Computed properties of SiSb2Se4 (R-3m)

SiSb2Se4 was derived from SiSb2Te4 (R-3m) by replacing Te by Se.

r2SCAN+rVV10: meta-GGA DFT (VASP), gave the structure
HSE06: hybrid DFT (VASP), at the r2SCAN+rVV10 geometry
rev-vdW-DF2: plane-wave DFT (VASP), relaxed for itself

Computing times, on virtual CPUs of a shared Intel Xeon server
Method | k-points | One run
r2SCAN+rVV10 (VASP) | 11×11×11 | 6.3 min on 8 CPUs
rev-vdW-DF2 (VASP) | 11×11×11 | 2.6 min on 2 CPUs
MS-B86bl (VASP) | 11×11×11 | 5.2 min on 4 CPUs
HSE06 (VASP) | 6×6×6 | 27 min on 16 CPUs
One run is the wall time to compute the 7-atom cell from scratch, at fixed geometry with those k-points, plus any analysis of its bands, orbitals and charges, which differs between methods.

Spin-orbit coupling is left out of the properties listed below, though the crystal holds Sb.

The crystal is trigonal (R-3m). Its primitive cell in fractional coordinates:
a, b, c = 3.972, 3.972, 13.071 Å; α, β, γ = 90°, 98.74°, 120°
Si 0 0 0
Sb 0.8449 0.4225 0.2674
Sb 0.1551 0.5775 0.7326
Se 0.2598 0.1299 0.3896
Se 0.7402 0.8701 0.6104
Se 0.589 0.2945 0.8834
Se 0.411 0.7055 0.1166

Si has 6 Se at 2.74 Å; Sb has 6 Se at 2.78 to 3.00 Å.

Band gap (eV): r2SCAN+rVV10 gives 0.18, HSE06 gives 0.35, rev-vdW-DF2 gives 0.00
Formation energy (eV/atom): r2SCAN+rVV10 gives −0.156, rev-vdW-DF2 gives −0.183
Volume per atom (Å³): r2SCAN+rVV10 gives 25.12, rev-vdW-DF2 gives 25.15
Bulk modulus (GPa): rev-vdW-DF2 gives 40
Shear modulus (GPa): rev-vdW-DF2 gives 28
Highest TO phonon at Γ (cm⁻¹): r2SCAN+rVV10 gives 260, rev-vdW-DF2 gives 248

The r2SCAN+rVV10 gap is so narrow that the bands may be crossed or inverted.

At 0 K, r2SCAN+rVV10 finds it unstable, with imaginary vibration at the zone centre (down to 55i cm⁻¹), though rev-vdW-DF2 finds no imaginary vibration at the zone centre.